Relaxed structures: Ba2Mg6Ge3

One point defect at a time was put into Ba2Mg6Ge3: Mg vacancy (10-fold site); Ba vacancy; N interstitial. The perfect cell has 33 atoms. Its lattice was held, and the atoms relaxed.

Ba2Mg6Ge3 (P31m), relaxed in r2SCAN:
{"group": "P31m", "cell": {"a": 8.504, "c": 4.629}, "sites": [["Ba", "2b", "1/3", "2/3", 0.9991], ["Ge", "3c", 0, 0.3671, 0.5002], ["Mg", "3c", 0, 0.2027, 0.0003], ["Mg", "3c", 0, 0.7045, 0.5001]]}

Ba2Mg6Ge3 (P31m), relaxed in PBEsol:
{"group": "P31m", "cell": {"a": 8.427, "c": 4.59}, "sites": [["Ba", "2b", "1/3", "2/3", 0.9993], ["Ge", "3c", 0, 0.3705, 0.5001], ["Mg", "3c", 0, 0.2034, 0.0002], ["Mg", "3c", 0, 0.7051, 0.5002]]}

Ba2Mg6Ge3 (P31m), relaxed in r2SCAN+rVV10:
{"group": "P31m", "cell": {"a": 8.475, "c": 4.612}, "sites": [["Ba", "2b", "1/3", "2/3", 0.9994], ["Ge", "3c", 0, 0.3678, 0.5], ["Mg", "3c", 0, 0.2029, 0.0002], ["Mg", "3c", 0, 0.7045, 0.5002]]}

A neutral Mg vacancy (10-fold site) in Ba2Mg6Ge3 (P31m), 33-atom cell, relaxed in r2SCAN:
32
Lattice="-4.2521 7.3648 4.6285 -4.2521 -7.3648 4.6285 8.5042 0 4.6285" pbc="T T T"
Ge -1.507 -2.719 2.306
Ge -1.507 2.719 2.306
Ge 3.068 0 2.362
Ba 4.264 -2.434 4.616
Ba 4.264 2.434 4.616
Mg -0.848 -1.516 4.66
Mg 1.747 0 4.689
Mg -0.848 1.516 4.66
Ge -1.574 -2.735 6.943
Mg 1.268 -2.21 6.922
Ge -5.448 0 6.891
Mg -2.553 0 6.93
Ge 3.148 0 6.949
Mg 6.053 0 6.944
Mg 1.268 2.21 6.922
Ge -1.574 2.735 6.943
Ge 2.755 -4.677 6.954
Ge 2.755 4.677 6.954
Mg -2.977 -5.203 7.085
Mg -2.977 5.203 7.085
Ba 4.265 -2.421 9.238
Mg -0.906 -1.491 9.222
Mg 1.717 0 9.188
Mg -0.906 1.491 9.222
Ba 4.265 2.421 9.238
Mg 3.413 -5.884 9.269
Ba -4.398 -2.299 9.275
Ba -4.398 2.299 9.275
Mg 3.413 5.884 9.269
Mg 1.273 -2.131 11.452
Mg 1.273 2.131 11.452
Mg -2.51 0 11.586

A neutral Mg vacancy (10-fold site) in Ba2Mg6Ge3 (P31m), 33-atom cell, relaxed in PBEsol:
32
Lattice="-4.2137 7.2983 4.5897 -4.2137 -7.2983 4.5897 8.4274 0 4.5897" pbc="T T T"
Ge -1.517 -2.717 2.284
Ge 3.06 0 2.313
Ge -1.517 2.717 2.284
Mg -0.848 -1.502 4.615
Mg 1.742 0 4.638
Mg -0.848 1.502 4.615
Ge 2.704 -4.61 6.897
Ge -1.577 -2.728 6.885
Mg 1.252 -2.181 6.867
Ge -5.384 0 6.869
Mg -2.535 0 6.87
Ge 3.147 0 6.891
Mg 5.994 0 6.883
Mg 1.252 2.181 6.867
Ge -1.577 2.728 6.885
Ge 2.704 4.61 6.897
Mg -2.957 -5.165 6.998
Mg -2.957 5.165 6.998
Mg 1.71 0 9.127
Mg 3.427 -5.831 9.189
Ba 0.02 -4.884 9.164
Ba 4.223 -2.399 9.164
Ba -4.347 -2.296 9.195
Mg -0.898 -1.482 9.151
Mg -0.898 1.482 9.151
Ba -4.347 2.296 9.195
Ba 4.223 2.399 9.164
Ba 0.02 4.884 9.164
Mg 3.427 5.831 9.189
Mg 1.256 -2.117 11.381
Mg 1.256 2.117 11.381
Mg -2.496 0 11.493

A neutral Mg vacancy (10-fold site) in Ba2Mg6Ge3 (P31m), 33-atom cell, relaxed in r2SCAN+rVV10:
32
Lattice="-4.2373 7.3392 4.6115 -4.2373 -7.3392 4.6115 8.4745 0 4.6115" pbc="T T T"
Ge -1.505 -2.714 2.297
Ge 3.059 0 2.348
Ge -1.505 2.714 2.297
Ba 4.252 -2.425 4.599
Mg -0.848 -1.51 4.643
Mg -0.848 1.51 4.643
Ba 4.252 2.425 4.599
Mg 1.741 0 4.671
Ge 2.741 -4.655 6.929
Ge -1.573 -2.73 6.919
Mg 1.264 -2.202 6.899
Ge -5.427 0 6.871
Mg -2.547 0 6.904
Ge 3.143 0 6.923
Mg 6.029 0 6.918
Mg 1.264 2.202 6.899
Ge -1.573 2.73 6.919
Ge 2.741 4.655 6.929
Mg -2.968 -5.185 7.056
Mg -2.968 5.185 7.056
Mg 3.411 -5.864 9.234
Ba 4.25 -2.412 9.205
Ba -4.38 -2.294 9.241
Mg -0.903 -1.487 9.189
Mg 1.712 0 9.156
Mg -0.903 1.487 9.189
Ba -4.38 2.294 9.241
Ba 4.25 2.412 9.205
Mg 3.411 5.864 9.234
Mg 1.269 -2.127 11.412
Mg 1.269 2.127 11.412
Mg -2.505 0 11.544

A neutral Ba vacancy in Ba2Mg6Ge3 (P31m), 33-atom cell, relaxed in r2SCAN:
{"group": "R3", "cell": {"a": 14.73, "c": 13.886}, "sites": [["Ba", "3a", 0, 0, 0.0022], ["Ba", "3a", 0, 0, 0.6629], ["Ba", "9b", 0.0027, 0.3348, 0.6666], ["Ge", "9b", 0.2065, 0.4498, 0.1715], ["Ge", "9b", 0.2109, 0.4526, 0.8278], ["Ge", "9b", 0.2121, 0.4546, 0.5006], ["Mg", "9b", 0.0974, 0.8681, 0.4992], ["Mg", "9b", 0.0979, 0.5682, 0.4978], ["Mg", "9b", 0.0994, 0.8699, 0.1703], ["Mg", "9b", 0.1287, 0.7281, 0.6651], ["Mg", "9b", 0.1336, 0.7363, 0.3348], ["Mg", "9b", 0.153, 0.7303, 0.0003]]}

A neutral Ba vacancy in Ba2Mg6Ge3 (P31m), 33-atom cell, relaxed in PBEsol:
{"group": "R3", "cell": {"a": 14.597, "c": 13.769}, "sites": [["Ba", "3a", 0, 0, 0.0021], ["Ba", "3a", 0, 0, 0.6627], ["Ba", "9b", 0.0025, 0.3349, 0.6664], ["Ge", "9b", 0.2051, 0.4507, 0.172], ["Ge", "9b", 0.2094, 0.4533, 0.8272], ["Ge", "9b", 0.2106, 0.0884, 0.8342], ["Mg", "9b", 0.0973, 0.8668, 0.5009], ["Mg", "9b", 0.098, 0.5679, 0.4977], ["Mg", "9b", 0.0993, 0.8685, 0.1686], ["Mg", "9b", 0.1283, 0.7271, 0.6648], ["Mg", "9b", 0.1338, 0.7367, 0.3353], ["Mg", "9b", 0.1545, 0.73, 0.0002]]}

A neutral Ba vacancy in Ba2Mg6Ge3 (P31m), 33-atom cell, relaxed in r2SCAN+rVV10:
{"group": "R3", "cell": {"a": 14.678, "c": 13.835}, "sites": [["Ba", "3a", 0, 0, 0.002], ["Ba", "3a", 0, 0, 0.6629], ["Ba", "9b", 0.0028, 0.3349, 0.6665], ["Ge", "9b", 0.2062, 0.45, 0.1717], ["Ge", "9b", 0.2107, 0.4528, 0.8276], ["Ge", "9b", 0.2118, 0.0903, 0.834], ["Mg", "9b", 0.0975, 0.8681, 0.4994], ["Mg", "9b", 0.098, 0.5681, 0.4978], ["Mg", "9b", 0.0994, 0.8698, 0.1701], ["Mg", "9b", 0.1285, 0.7277, 0.665], ["Mg", "9b", 0.1336, 0.7364, 0.3349], ["Mg", "9b", 0.1537, 0.7301, 0.0003]]}

A neutral N interstitial in Ba2Mg6Ge3 (P31m), 33-atom cell, relaxed in r2SCAN:
34
Lattice="-4.2521 7.3648 4.6285 -4.2521 -7.3648 4.6285 8.5042 0 4.6285" pbc="T T T"
Ge -1.506 -2.777 2.198
Ge 3.119 0 2.238
Ge -1.506 2.777 2.198
Mg 1.724 0 4.54
Ba -4.186 -2.296 4.557
Mg -0.971 -1.504 4.563
N -2.356 0 4.559
Mg -0.971 1.504 4.563
Ba -4.186 2.296 4.557
Mg -2.549 0 6.612
Ge 3.042 0 6.849
Mg -2.985 -5.168 6.876
Ge 2.707 -4.66 6.875
Ge -1.527 -2.769 6.922
Mg 1.231 -2.2 6.895
Ge -5.46 0 6.907
Mg 1.231 2.2 6.895
Ge -1.527 2.769 6.922
Ge 2.707 4.66 6.875
Mg -2.985 5.168 6.876
Mg 5.978 0 7.138
Mg 3.398 -5.837 9.203
Ba 0.012 -4.922 9.223
Ba -4.251 -2.455 9.164
Mg -0.887 -1.5 9.173
Mg -6.804 0 9.205
Mg 1.672 0 9.191
Mg -0.887 1.5 9.173
Ba -4.251 2.455 9.164
Ba 0.012 4.922 9.223
Mg 3.398 5.837 9.203
Mg 1.265 -2.189 11.485
Mg -2.482 0 11.492
Mg 1.265 2.189 11.485

A neutral N interstitial in Ba2Mg6Ge3 (P31m), 33-atom cell, relaxed in PBEsol:
34
Lattice="-4.2137 7.2983 4.5897 -4.2137 -7.2983 4.5897 8.4274 0 4.5897" pbc="T T T"
Ge -1.506 -2.776 2.183
Ge 3.124 0 2.22
Ge -1.506 2.776 2.183
Ba -4.141 -2.264 4.517
Mg -0.95 -1.493 4.523
N -2.362 0 4.519
Mg 1.708 0 4.5
Mg -0.95 1.493 4.523
Ba -4.141 2.264 4.517
Mg -2.519 0 6.585
Mg -2.962 -5.131 6.818
Ge 2.662 -4.594 6.815
Mg 1.221 -2.173 6.833
Ge 3.052 0 6.787
Mg 1.221 2.173 6.833
Ge 2.662 4.594 6.815
Mg -2.962 5.131 6.818
Ge -1.526 -2.764 6.861
Ge -5.377 0 6.854
Ge -1.526 2.764 6.861
Mg 5.928 0 7.044
Mg 3.362 -5.779 9.126
Ba 0.01 -4.876 9.147
Ba -4.215 -2.436 9.085
Mg -0.882 -1.489 9.097
Mg -6.737 0 9.132
Mg 1.668 0 9.113
Mg -0.882 1.489 9.097
Ba -4.215 2.436 9.085
Ba 0.01 4.876 9.147
Mg 3.362 5.779 9.126
Mg 1.246 -2.162 11.395
Mg -2.466 0 11.401
Mg 1.246 2.162 11.395

A neutral N interstitial in Ba2Mg6Ge3 (P31m), 33-atom cell, relaxed in r2SCAN+rVV10:
34
Lattice="-4.2373 7.3392 4.6115 -4.2373 -7.3392 4.6115 8.4745 0 4.6115" pbc="T T T"
Ge -1.503 -2.772 2.19
Ge 3.114 0 2.23
Ge -1.503 2.772 2.19
Ba -4.17 -2.289 4.539
Mg -0.965 -1.5 4.546
N -2.352 0 4.542
Mg 1.717 0 4.523
Mg -0.965 1.5 4.546
Ba -4.17 2.289 4.539
Mg -2.54 0 6.595
Mg -2.975 -5.151 6.85
Ge 2.694 -4.638 6.85
Ge 3.037 0 6.823
Ge 2.694 4.638 6.85
Mg -2.975 5.151 6.85
Ge -1.524 -2.764 6.895
Mg 1.228 -2.193 6.869
Ge -5.434 0 6.882
Mg 1.228 2.193 6.869
Ge -1.524 2.764 6.895
Mg 5.957 0 7.104
Ba -4.237 -2.447 9.13
Mg -0.886 -1.495 9.139
Mg -0.886 1.495 9.139
Ba -4.237 2.447 9.13
Mg 3.385 -5.816 9.169
Ba 0.012 -4.906 9.19
Mg -6.779 0 9.172
Mg 1.669 0 9.158
Ba 0.012 4.906 9.19
Mg 3.385 5.816 9.169
Mg 1.26 -2.181 11.445
Mg 1.26 2.181 11.445
Mg -2.476 0 11.45
